Monoclinic IrRuO4 from first principles

This crystal was derived from RuO2 (Pa-3) by making a 2 + 2 superlattice of Ru and Ir (110) planes.

The geometry is from r2SCAN (VASP, 520 eV cutoff) under symmetry constraints. Values from the machine-learned potential SevenNet-l3i5 follow a separate relaxation.

Computing times, on virtual CPUs of a shared Intel Xeon server
Method | k-points | One run
r2SCAN (VASP) | 7×5×5 | not given
MS-PBEl (VASP) | 7×5×5 | not given
SevenNet-l3i5 | n/a | 2.7 s on 1 CPU
PBEsol+DMFT (w2dynamics) | 8×6×6 | 21 min on 16 CPUs
One run is the wall time to compute the 24-atom cell from scratch, at fixed geometry with those k-points, plus any analysis of its bands, orbitals and charges, which differs between methods. DMFT's k-points and times are for primitive cells, which can have fewer atoms, and one run covers its bands and all the iterations of its loop.

The density of states is a broadened average over interpolated bands, and can be 20% or more from the value at the Fermi level itself.

Monoclinic, P21 (No. 4), with a = 6.889 Å, b = 4.872 Å, c = 6.895 Å, β = 90.0°
O 2a (0.227, 0.348, 0.875), 2a (0.723, 0.352, 0.376), 2a (0.025, 0.650, 0.375), 2a (0.476, 0.149, 0.125), 2a (0.126, 0.148, 0.275), 2a (0.376, 0.651, 0.225), 2a (0.872, 0.351, 0.025), 2a (0.378, 0.351, 0.525)
Ir 2a (0.126, 0.500, 0.124), 2a (0.872, 0.002, 0.375)
Ru 2a (0.376, 0.001, 0.374), 2a (0.622, 0.498, 0.125)

Property | Method and value
Formation energy (eV/atom) | r2SCAN gives −1.020, SevenNet-l3i5 gives −0.823
Volume per atom (Å³) | r2SCAN gives 9.64, SevenNet-l3i5 gives 9.86
Bulk modulus (GPa) | SevenNet-l3i5 gives 277
Density of states within 0.4 eV of E_F (states/eV per atom) | r2SCAN gives 0.54

It has no band gap in r2SCAN, and the states at the Fermi level are mainly Ru d, O p and Ir d. Dynamical mean-field theory (PBEsol+DMFT in w2dynamics; U = 4.8 eV and J = 0.62 eV on Ru d; a static U of 8 eV on O p) describes the paramagnet at 600 K. Such results depend on U and J, and some true Mott insulators stay metals. The paramagnet is a Fermi liquid. It has a mass enhancement of 1.2 and no large unscreened d moment.

At 0 K, SevenNet-l3i5 finds no imaginary vibration in a supercell of 48 atoms.